Relaxed structures: Li4SrP2

In Li4SrP2, every P atom was replaced by As or Sb. Each began in the structure of Li4SrP2, and the atoms and the lattice relaxed within its symmetry.

Li4SrP2 (R-3m), relaxed in r2SCAN (VASP):
{"group": "R-3m", "cell": {"a": 4.276, "c": 23.495}, "sites": [["Li", "6c", 0, 0, 0.1381], ["Li", "6c", 0, 0, 0.4307], ["P", "6c", 0, 0, 0.2455], ["Sr", "3a", 0, 0, 0]]}

Li4SrP2 (R-3m), relaxed in HSE06 (VASP):
{"group": "R-3m", "cell": {"a": 4.267, "c": 23.453}, "sites": [["Li", "6c", 0, 0, 0.1377], ["Li", "6c", 0, 0, 0.4304], ["P", "6c", 0, 0, 0.2456], ["Sr", "3a", 0, 0, 0]]}

Li4SrAs2 (R-3m), relaxed in LDA (SIESTA):
{"group": "R-3m", "cell": {"a": 4.335, "c": 23.445}, "sites": [["As", "6c", 0, 0, 0.2475], ["Li", "6c", 0, 0, 0.138], ["Li", "6c", 0, 0, 0.4316], ["Sr", "3a", 0, 0, 0]]}

Li4SrAs2 (R-3m), held on the lattice of Li4SrP2, relaxed in r2SCAN (VASP):
{"group": "R-3m", "cell": {"a": 4.276, "c": 23.513}, "sites": [["As", "6c", 0, 0, 0.2459], ["Li", "6c", 0, 0, 0.1379], ["Li", "6c", 0, 0, 0.4317], ["Sr", "3a", 0, 0, 0]]}

Li4SrAs2 (R-3m), held on the lattice of Li4SrP2, relaxed in SCAN+rVV10 (VASP):
{"group": "R-3m", "cell": {"a": 4.263, "c": 23.424}, "sites": [["As", "6c", 0, 0, 0.2461], ["Li", "6c", 0, 0, 0.1374], ["Li", "6c", 0, 0, 0.4313], ["Sr", "3a", 0, 0, 0]]}

Li4SrAs2 (R-3m), held on the lattice of Li4SrP2, relaxed in HSE06 (VASP):
{"group": "R-3m", "cell": {"a": 4.267, "c": 23.453}, "sites": [["As", "6c", 0, 0, 0.246], ["Li", "6c", 0, 0, 0.1372], ["Li", "6c", 0, 0, 0.432], ["Sr", "3a", 0, 0, 0]]}

Li4SrAs2 (R-3m), held on the lattice of Li4SrP2, relaxed in LDA (SIESTA):
{"group": "R-3m", "cell": {"a": 4.228, "c": 22.998}, "sites": [["As", "6c", 0, 0, 0.2469], ["Li", "6c", 0, 0, 0.1378], ["Li", "6c", 0, 0, 0.4334], ["Sr", "3a", 0, 0, 0]]}
